Crystal record: Al2AsSb (Ima2)

Al2AsSb was modelled from Al2AsSb (P-4m2; itself made from AlAs by substitution) by rearranging the As and Sb atoms into a pattern of space group C2.

How was it computed?
PBEsol: plane-wave DFT (VASP), gave the structure
HSE06@PBE: hybrid DFT (GPAW), at the PBEsol geometry
SevenNet-0: machine-learned potential, relaxed for itself

Computing times, on virtual CPUs of a shared server
Method | k-points | One run
PBEsol (VASP) | 4×4×4 | not given
LAK (VASP) | 4×4×4 | not given
HSE06@PBE (GPAW) | 2×2×2 | 3 min on 4 CPUs
SevenNet-0 | n/a | under 1 s on 1 CPU
One run is the wall time to compute the 16-atom cell from scratch, at fixed geometry with those k-points, plus any analysis of its bands, orbitals and charges, which differs between methods.

Where are the atoms?
The crystal is orthorhombic (Ima2). Its primitive cell in extended XYZ format, in Å:
16
Lattice="0.0014 8.3813 0.003 -8.3813 -0.0014 -0.003 4.1935 4.1935 5.9305" pbc="T T T"
Al 2.093 8.376 4.329
Al -2.08 8.306 4.403
Al 1.998 4.191 4.377
Al -2.007 4.276 4.455
Al 0.077 2.084 1.528
Al -4.274 2.009 1.472
Al 0.009 6.292 1.604
Al -4.187 6.385 1.554
As -6.288 2.096 -0.002
As 0 8.385 2.967
As -4.18 8.397 2.982
As -0.013 4.183 2.949
Sb 2.1 6.287 5.93
Sb -6.283 6.284 0
Sb -2.087 6.278 0.002
Sb -4.182 4.184 2.964

What is known of its stability?
At 0 K, SevenNet-0 finds no imaginary vibration at the zone centre. In PBEsol another ordering, of space group P-4m2, lies 3 meV/atom lower.

What does the calculation predict?
Property | PBEsol | HSE06@PBE | SevenNet-0
Band gap (eV) | 0.45 | 1.14 | n/a
Formation energy (eV/atom) | −0.236 | n/a | −0.320
Volume per atom (Å³) | 26.02 | n/a | 26.59
Bulk modulus (GPa) | n/a | n/a | 56

In PBEsol the gap is direct in this ordered cell; the valence edge is mainly Sb p; the conduction edge is mainly As s and Al s.